Crystal record: MoSbBi (C2/m)

The starting structure is a calculated one from the Alexandria database (agm005690917).

We optimised the atoms and lattice with plane-wave r2SCAN+rVV10 in VASP, keeping the symmetry. We then ran the hybrid HSE06 (VASP) on the result. For comparison we relaxed it with rev-vdW-DF2 (VASP).

Computing times, on virtual CPUs of a shared Intel Xeon server
Method | k-points | One run
r2SCAN+rVV10 (VASP) | 11×11×3 | not given
rev-vdW-DF2 (VASP) | 11×11×3 | not given
TM (VASP) | 11×11×3 | not given
r2SCAN+rVV10 (VASP, second run) | 11×11×3 | not given
HSE06 (VASP) | 10×10×2 | not given
PBEsol+DMFT (w2dynamics) | 12×12×2 | 10 min on 8 CPUs
One run is the wall time to compute the 6-atom cell from scratch, at fixed geometry with those k-points, plus any analysis of its bands, orbitals and charges, which differs between methods. HSE06 (VASP) takes its exact exchange from every second k-point along each axis. DMFT's k-points and times are for primitive cells, which can have fewer atoms, and one run covers its bands and all the iterations of its loop.

To within 0.02 Å, the relaxed crystal has the higher symmetry I4/mmm. In a test of crystals so near a higher symmetry, about one in twenty had stopped over 1 meV per atom short of its minimum. HSE06 tends to make a metal's bands too wide and its moments too large, so a GGA is often nearer to measurement. The density of states is a broadened average over interpolated bands, and can be 20% or more from the value at the Fermi level itself.

Property | Method and value
Formation energy (eV/atom) | r2SCAN+rVV10 gives 0.099, rev-vdW-DF2 gives 0.083
Volume per atom (Å³) | r2SCAN+rVV10 gives 25.28, rev-vdW-DF2 gives 25.10
Density of states at E_F (states/eV per atom) | r2SCAN+rVV10 gives 0.48, HSE06 gives 0.36, rev-vdW-DF2 gives 0.56

It has no band gap in r2SCAN+rVV10, and the states at the Fermi level are mainly Mo d and Bi p. It has none in HSE06 either. Dynamical mean-field theory (PBEsol+DMFT in w2dynamics; U = 3.2 eV and J = 0.53 eV on Mo d; a static U of 2 eV on Sb p) describes the paramagnet at 600 K. Such results depend on U and J, and some true Mott insulators stay metals. The paramagnet is a Fermi liquid. It has a mass enhancement of 1.1 and no large unscreened d moment.

In r2SCAN+rVV10 it is unstable against its elements.

data_MoSbBi
_symmetry_space_group_name_H-M 'C2/m'
_symmetry_Int_Tables_number 12
_cell_length_a 4.578
_cell_length_b 4.578
_cell_length_c 14.651
_cell_angle_alpha 90
_cell_angle_beta 98.96
_cell_angle_gamma 90
loop_
_atom_site_label
_atom_site_fract_x
_atom_site_fract_y
_atom_site_fract_z
Mo1 0.2263 0 0.4529
Sb1 0.6644 0 0.3282
Bi1 0.0526 0 0.1052